PbTa5Ge6 (Cmmm)

PbTa5Ge6 was derived from SnSi5Ge6 (C222; itself made from SiGe by substitution) by replacing Sn by Pb, then replacing Si by Ta.

Structure relaxed by r2SCAN in the program VASP. Also run on that structure: the hybrid HSE06 (VASP). Relaxed separately: PBEsol (GPAW) and the machine-learned potential PET-OMat-S.

Computing times, on virtual CPUs of a shared Intel Xeon server
Method | k-points | One run
r2SCAN (VASP) | 6×6×6 | not given
r2SCAN (GPAW) | 6×6×6 | 7.6 min on 8 CPUs
PBEsol (GPAW) | 6×6×6 | 2.9 min on 8 CPUs
SCAN (VASP) | 6×6×6 | not given
OFR2 (VASP) | 6×6×6 | not given
HSE06 (VASP) | 6×6×6 | not given
PET-OMat-S | n/a | under 1 s on 1 CPU
One run is the wall time to compute the 12-atom cell from scratch, at fixed geometry with those k-points, plus any analysis of its bands, orbitals and charges, which differs between methods. HSE06 (VASP) takes its exact exchange from every second k-point along each axis.

An atom moved by 1.6 Å as the cell relaxed, so its bonds may not be those that it was built with. The cell's proportions changed by 36% as it relaxed. A machine-learned potential finds that this structure, once disturbed, distorts and gains at least 40 meV per atom. HSE06 tends to make a metal's bands too wide and its moments too large, so a GGA is often nearer to measurement. The density of states is a broadened average over interpolated bands, and can be 20% or more from the value at the Fermi level itself.

The crystal is orthorhombic, Cmmm (No. 65), with a = 6.219 Å, b = 15.692 Å, c = 4.671 Å. Its sites are Ta 2c (0, 1/2, 1/2), 4i (0, 0.3873, 0), 4j (0, 0.2712, 1/2); Ge 8q (0.201, 0.1137, 1/2), 4e (1/4, 1/4, 0); Pb 2a (0, 0, 0).

Property | Method and value
Formation energy (eV/atom) | r2SCAN gives 0.147, PBEsol gives 0.078, PET-OMat-S gives 0.113
Volume per atom (Å³) | r2SCAN gives 18.99, PBEsol gives 18.62, PET-OMat-S gives 19.24
Bulk modulus (GPa) | PET-OMat-S gives 120
Density of states within 0.4 eV of E_F (states/eV per atom) | r2SCAN gives 0.51, HSE06 gives 0.40, PBEsol gives 0.56

It has no band gap in r2SCAN, and the states at the Fermi level are mainly Ta d. It has none in HSE06 either.

At 0 K, PET-OMat-S finds a vibration that is very soft or unstable. In r2SCAN it is unstable against its elements.